Computed properties of Au2In (Fd-3m)

This crystal was derived from Cu2In (Fd-3m) by replacing Cu by Au.

Method
Structure relaxed by r2SCAN in our DFT code. Relaxed separately: the hybrid HSE06 (our DFT code), PBEsol (our DFT code) and the machine-learned potential PET-OMat-S.

Computing times, on virtual CPUs of a shared AMD EPYC server
Method | k-points | One run
r2SCAN (our DFT code) | 9×9×9 | 41 s on 1 CPU
r2SCAN (VASP) | 9×9×9 | not given
PBEsol (our DFT code) | 9×9×9 | 35 s on 1 CPU
MS-PBEl (VASP) | 9×9×9 | not given
r2SCAN+rVV10 (our DFT code) | 9×9×9 | 22 s on 1 CPU
HSE06 (our DFT code) | 7×7×7 | 46 s on 6 CPUs
HISS (our DFT code) | 7×7×7 | 53 s on 6 CPUs
PET-OMat-S | n/a | under 1 s on 1 CPU
One run is the wall time to compute the 6-atom cell from scratch, at fixed geometry with those k-points, plus any analysis of its bands, orbitals and charges, which differs between methods.

A machine-learned potential finds that this structure, once disturbed, distorts and gains at least 62 meV per atom. HSE06 tends to make a metal's bands too wide and its moments too large, so a GGA is often nearer to measurement. The density of states is a broadened average over interpolated bands, and can be 20% or more from the value at the Fermi level itself.

Properties
Formation energy (eV/atom): r2SCAN gives −0.050, HSE06 gives −0.064, PBEsol gives −0.054, PET-OMat-S gives −0.093
Volume per atom (Å³): r2SCAN gives 20.33, HSE06 gives 20.35, PBEsol gives 19.76, PET-OMat-S gives 20.87
Bulk modulus (GPa): PBEsol gives 112, PET-OMat-S gives 87
Density of states at E_F (states/eV per atom): r2SCAN gives 0.43, HSE06 gives 0.34, PBEsol gives 0.45
Highest phonon at Γ (cm⁻¹): r2SCAN gives 203, HSE06 gives 204, PBEsol gives 214, PET-OMat-S gives 194

It has no band gap in r2SCAN, and the states at the Fermi level are mainly In p and Au d. It has none in HSE06 or HISS either. With 12×12×12 k-points in place of 9×9×9, r2SCAN gives a density of states at E_F of 0.39 states/eV per atom.

Stability
At 0 K, r2SCAN finds it unstable, with imaginary vibration at the zone centre (down to 58i cm⁻¹).

Structure
The crystal is cubic (Fd-3m). Its primitive cell in POSCAR format:
Au2In
1.0
0 3.9364 3.9364
3.9364 0 3.9364
3.9364 3.9364 0
Au In
4 2
Direct
0.625 0.625 0.625
0.125 0.625 0.625
0.625 0.625 0.125
0.625 0.125 0.625
0 0 0
0.25 0.25 0.25